Relaxed structures: AsPN2Cl4

A uniaxial stress strained AsPN2Cl4 along [010]. Positive strain is tensile. Indices refer to the conventional cell of the ordered crystal (Cm). The atoms and the rest of the lattice relaxed, so that the only stress is the imposed one.

AsPN2Cl4 (Cm), +1.5% uniaxial strain along [010], relaxed in PBE+D3(BJ) (VASP):
{"group": "Cm", "cell": {"a": 6.672, "b": 11.667, "c": 4.967, "beta": 90.34}, "sites": [["As", "2a", 0.3815, 0.5, 0.0047], ["Cl", "4b", 0.1929, 0.3555, 0.9073], ["Cl", "4b", 0.2966, 0.1347, 0.4057], ["N", "2a", 0.1067, 0, 0.8285], ["N", "2a", 0.4111, 0.5, 0.3556], ["P", "2a", 0.1218, 0, 0.5072]]}

AsPN2Cl4 (Cm), +3% uniaxial strain along [010], relaxed in PBE+D3(BJ) (VASP):
{"group": "Cm", "cell": {"a": 6.681, "b": 11.839, "c": 4.96, "beta": 90.34}, "sites": [["As", "2a", 0.3815, 0.5, 0.0046], ["Cl", "4b", 0.1936, 0.3573, 0.9073], ["Cl", "4b", 0.2959, 0.1329, 0.4054], ["N", "2a", 0.1067, 0, 0.8289], ["N", "2a", 0.4111, 0.5, 0.3559], ["P", "2a", 0.1216, 0, 0.5072]]}

AsPN2Cl4 (Cm), +4.5% uniaxial strain along [010], relaxed in PBE+D3(BJ) (VASP):
{"group": "Cm", "cell": {"a": 6.69, "b": 12.011, "c": 4.954, "beta": 90.33}, "sites": [["As", "2a", 0.3816, 0.5, 0.0045], ["Cl", "4b", 0.1942, 0.3591, 0.9073], ["Cl", "4b", 0.2954, 0.1312, 0.4052], ["N", "2a", 0.1067, 0, 0.8292], ["N", "2a", 0.411, 0.5, 0.3562], ["P", "2a", 0.1215, 0, 0.5071]]}

AsPN2Cl4 (Cm), +4.5% uniaxial strain along [010], other dimensions held, relaxed in PBE+D3(BJ) (VASP):
{"group": "Cm", "cell": {"a": 6.661, "b": 12.011, "c": 4.975, "beta": 90.36}, "sites": [["As", "2a", 0.3816, 0.5, 0.0045], ["Cl", "4b", 0.1935, 0.3591, 0.9079], ["Cl", "4b", 0.2963, 0.1312, 0.406], ["N", "2a", 0.1067, 0, 0.8278], ["N", "2a", 0.4109, 0.5, 0.3549], ["P", "2a", 0.1215, 0, 0.5071]]}
